Relaxed structures: NiAu2

In NiAu2, one Au atom in 18 was replaced by Pd, Ag or Pt. All runs used one cell of 27 atoms, in which the atoms and the lattice relaxed.

NiAu2 (I4/mmm), relaxed in r2SCAN:
{"group": "I4/mmm", "cell": {"a": 2.878, "c": 10.965}, "sites": [["Au", "4e", 0, 0, 0.3468], ["Ni", "2a", 0, 0, 0]]}

NiAu2 (I4/mmm), relaxed in PBEsol:
{"group": "I4/mmm", "cell": {"a": 2.83, "c": 11.07}, "sites": [["Au", "4e", 0, 0, 0.3457], ["Ni", "2a", 0, 0, 0]]}

Pd substituting for Au in NiAu2 (I4/mmm), 1 in 18, spin-polarized, relaxed in r2SCAN:
{"group": "I4mm", "cell": {"a": 8.622, "c": 10.992}, "sites": [["Au", "2a", 0, 0, 0.6706], ["Au", "8c", 0.1673, 0.1673, 0.1827], ["Au", "8c", 0.1683, 0.1683, 0.4836], ["Au", "8d", 0, 0.3309, 0.9884], ["Au", "8d", 0, 0.3328, 0.6784], ["Ni", "2a", 0, 0, 0.3333], ["Ni", "8c", 0.1591, 0.1591, 0.8349], ["Ni", "8d", 0, 0.3373, 0.3334], ["Pd", "2a", 0, 0, 0.9905]]}

Pd substituting for Au in NiAu2 (I4/mmm), 1 in 18, spin-polarized, relaxed in PBEsol:
{"group": "I4mm", "cell": {"a": 8.426, "c": 11.171}, "sites": [["Au", "2a", 0, 0, 0.6758], ["Au", "8c", 0.1667, 0.1667, 0.1795], ["Au", "8c", 0.1673, 0.1673, 0.486], ["Au", "8d", 0, 0.3307, 0.9885], ["Au", "8d", 0, 0.3328, 0.6781], ["Ni", "2a", 0, 0, 0.3331], ["Ni", "8c", 0.1629, 0.1629, 0.8342], ["Ni", "8d", 0, 0.3356, 0.3334], ["Pd", "2a", 0, 0, 0.9923]]}

Ag substituting for Au in NiAu2 (I4/mmm), 1 in 18, relaxed in r2SCAN:
{"group": "I4mm", "cell": {"a": 8.627, "c": 10.977}, "sites": [["Ag", "2a", 0, 0, 0.9919], ["Au", "2a", 0, 0, 0.6801], ["Au", "8c", 0.1667, 0.1667, 0.1808], ["Au", "8c", 0.1671, 0.1671, 0.4857], ["Au", "8d", 0, 0.3316, 0.9865], ["Au", "8d", 0, 0.3332, 0.6794], ["Ni", "2a", 0, 0, 0.3333], ["Ni", "8c", 0.1657, 0.1657, 0.8329], ["Ni", "8d", 0, 0.3348, 0.3334]]}

Ag substituting for Au in NiAu2 (I4/mmm), 1 in 18, relaxed in PBEsol:
{"group": "I4mm", "cell": {"a": 8.485, "c": 11.067}, "sites": [["Ag", "2a", 0, 0, 0.9923], ["Au", "2a", 0, 0, 0.6784], ["Au", "8c", 0.1667, 0.1667, 0.1796], ["Au", "8c", 0.1671, 0.1671, 0.4869], ["Au", "8d", 0, 0.3318, 0.9877], ["Au", "8d", 0, 0.3332, 0.6784], ["Ni", "2a", 0, 0, 0.3333], ["Ni", "8c", 0.1655, 0.1655, 0.8331], ["Ni", "8d", 0, 0.3346, 0.3334]]}

Pt substituting for Au in NiAu2 (I4/mmm), 1 in 18, spin-polarized, relaxed in r2SCAN:
{"group": "I4mm", "cell": {"a": 8.62, "c": 11.008}, "sites": [["Au", "2a", 0, 0, 0.6706], ["Au", "8c", 0.167, 0.167, 0.1824], ["Au", "8c", 0.1679, 0.1679, 0.4841], ["Au", "8d", 0, 0.332, 0.9886], ["Au", "8d", 0, 0.3328, 0.6788], ["Ni", "2a", 0, 0, 0.3336], ["Ni", "8c", 0.1599, 0.1599, 0.8352], ["Ni", "8d", 0, 0.3367, 0.3334], ["Pt", "2a", 0, 0, 0.9858]]}

Pt substituting for Au in NiAu2 (I4/mmm), 1 in 18, spin-polarized, relaxed in PBEsol:
{"group": "I4mm", "cell": {"a": 8.431, "c": 11.171}, "sites": [["Au", "2a", 0, 0, 0.6759], ["Au", "8c", 0.1666, 0.1666, 0.1791], ["Au", "8c", 0.1669, 0.1669, 0.4865], ["Au", "8d", 0, 0.3318, 0.9886], ["Au", "8d", 0, 0.3328, 0.6786], ["Ni", "2a", 0, 0, 0.3332], ["Ni", "8c", 0.1636, 0.1636, 0.8346], ["Ni", "8d", 0, 0.3348, 0.3334], ["Pt", "2a", 0, 0, 0.9875]]}
